Relaxed structures: Hf2TaNbC4

One point defect at a time was put into Hf2TaNbC4: Hf-on-Nb antisite; Ta-on-Nb antisite. The perfect cell has 32 atoms. Its lattice was held, and the atoms relaxed.

Hf2TaNbC4 (P2/m), relaxed in PBE (VASP):
{"group": "P2/m", "cell": {"a": 5.575, "b": 3.217, "c": 5.593, "beta": 109.35}, "sites": [["C", "2m", 0.246, 0, 0.7413], ["C", "2n", 0.2515, 0.5, 0.258], ["Hf", "1a", 0, 0, 0], ["Hf", "1e", 0.5, 0.5, 0], ["Nb", "1g", 0.5, 0, 0.5], ["Ta", "1f", 0, 0.5, 0.5]]}

A neutral Hf-on-Nb antisite in Hf2TaNbC4 (P2/m), 32-atom cell, relaxed in PBE (VASP):
{"group": "C2/m", "cell": {"a": 11.15, "b": 12.867, "c": 6.457, "beta": 125.2}, "sites": [["C", "4i", 0.2473, 0.5, 0.7412], ["C", "4i", 0.2498, 0, 0.7431], ["C", "8j", 0.0031, 0.3753, 0.258], ["C", "8j", 0.0034, 0.1266, 0.2559], ["C", "8j", 0.2481, 0.2502, 0.7418], ["Hf", "2a", 0, 0, 0], ["Hf", "2b", 0, 0.5, 0], ["Hf", "2c", 0, 0, 0.5], ["Hf", "4g", 0, 0.2514, 0], ["Hf", "8j", 0.2499, 0.3747, 0.9994], ["Nb", "2d", 0, 0.5, 0.5], ["Nb", "4h", 0, 0.2508, 0.5], ["Ta", "8j", 0.2499, 0.3747, 0.5005]]}

A neutral Ta-on-Nb antisite in Hf2TaNbC4 (P2/m), 32-atom cell, relaxed in PBE (VASP):
{"group": "C2/m", "cell": {"a": 11.15, "b": 12.867, "c": 6.457, "beta": 125.2}, "sites": [["C", "4i", 0.2465, 0, 0.7403], ["C", "4i", 0.2477, 0.5, 0.7414], ["C", "8j", 0.0032, 0.1243, 0.2589], ["C", "8j", 0.0032, 0.375, 0.2577], ["C", "8j", 0.2479, 0.2502, 0.7416], ["Hf", "2a", 0, 0, 0], ["Hf", "2b", 0, 0.5, 0], ["Hf", "4g", 0, 0.2498, 0], ["Hf", "8j", 0.2496, 0.3748, 0.9995], ["Nb", "2d", 0, 0.5, 0.5], ["Nb", "4h", 0, 0.2504, 0.5], ["Ta", "2c", 0, 0, 0.5], ["Ta", "8j", 0.2494, 0.3747, 0.4998]]}
